Relaxed structures: BP

In BP, one P atom in 27 was replaced by Si or S. All runs used one cell of 54 atoms, in which the atoms and the lattice relaxed.

Si substituting for P in BP (F-43m), 1 in 27, spin-polarized, relaxed in PBEsol (Quantum ESPRESSO):
{"group": "F-43m", "cell": {"a": 13.574}, "sites": [["B", "4a", 0, 0, 0], ["B", "16e", 0.1647, 0.1647, 0.6647], ["B", "16e", 0.1667, 0.1667, 0.3333], ["B", "24f", 0, 0, 0.3329], ["B", "48h", 0.0002, 0.1667, 0.8333], ["P", "16e", 0.0833, 0.0833, 0.4167], ["P", "16e", 0.0834, 0.0834, 0.0834], ["P", "24g", 0.0832, 0.25, 0.25], ["P", "48h", 0.0835, 0.0835, 0.7494], ["Si", "4d", 0.25, 0.25, 0.75]]}

S substituting for P in BP (F-43m), 1 in 27, relaxed in PBEsol (Quantum ESPRESSO):
{"group": "F-43m", "cell": {"a": 13.555}, "sites": [["B", "4a", 0, 0, 0], ["B", "16e", 0.1659, 0.1659, 0.6659], ["B", "16e", 0.1667, 0.1667, 0.3333], ["B", "24f", 0, 0, 0.3339], ["B", "48h", 0.0003, 0.1667, 0.1667], ["P", "16e", 0.0833, 0.0833, 0.0833], ["P", "16e", 0.0835, 0.0835, 0.4165], ["P", "24g", 0.0835, 0.25, 0.25], ["P", "48h", 0.0831, 0.0831, 0.7509], ["S", "4d", 0.25, 0.25, 0.75]]}
